Cubic CdSnAl4O8 from first principles

CdSnAl4O8 was derived from CdZnIn4O8 (F-43m; itself made from CdIn2O4 by substitution) by replacing In by Al, then replacing Zn by Sn.

The geometry is from PBE (VASP, 520 eV cutoff) under symmetry constraints. Single-point runs followed with the hybrid HSE06@PBE (GPAW). Values from the machine-learned potential SevenNet-l3i5 follow a separate relaxation.

Computing times, on virtual CPUs of a shared server
Method | k-points | One run
PBE (VASP) | 7×7×7 | not given
revTPSS (VASP) | 7×7×7 | not given
HSE06@PBE (GPAW) | 4×4×4 | 6.2 min on 8 CPUs
SevenNet-l3i5 | n/a | 2 s on 1 CPU
One run is the wall time to compute the 14-atom cell from scratch, at fixed geometry with those k-points, plus any analysis of its bands, orbitals and charges, which differs between methods.

Band gap (eV): PBE gives 1.05, HSE06@PBE gives 2.04
Formation energy (eV/atom): PBE gives −2.331, SevenNet-l3i5 gives −2.340
Volume per atom (Å³): PBE gives 11.31, SevenNet-l3i5 gives 11.31
Bulk modulus (GPa): SevenNet-l3i5 gives 166
Harmonic-mean electron mass (m_e): PBE gives 1.024

In PBE the gap is indirect; the valence edge is mainly O p and Sn s; the conduction edge is mainly Cd s, Sn s and O s.

At 0 K, SevenNet-l3i5 finds no imaginary vibration at the zone centre.

The crystal is cubic (F-43m). Its primitive cell in fractional coordinates:
a, b, c = 6.073, 6.073, 6.073 Å; α, β, γ = 60°, 60°, 60°
O 0.6458 0.0626 0.6458
O 0.1022 0.1022 0.6933
O 0.1022 0.1022 0.1022
O 0.6933 0.1022 0.1022
O 0.6458 0.6458 0.6458
O 0.0626 0.6458 0.6458
O 0.1022 0.6933 0.1022
O 0.6458 0.6458 0.0626
Sn 0.25 0.25 0.25
Cd 0.5 0.5 0.5
Al 0.8747 0.8747 0.3759
Al 0.8747 0.3759 0.8747
Al 0.3759 0.8747 0.8747
Al 0.8747 0.8747 0.8747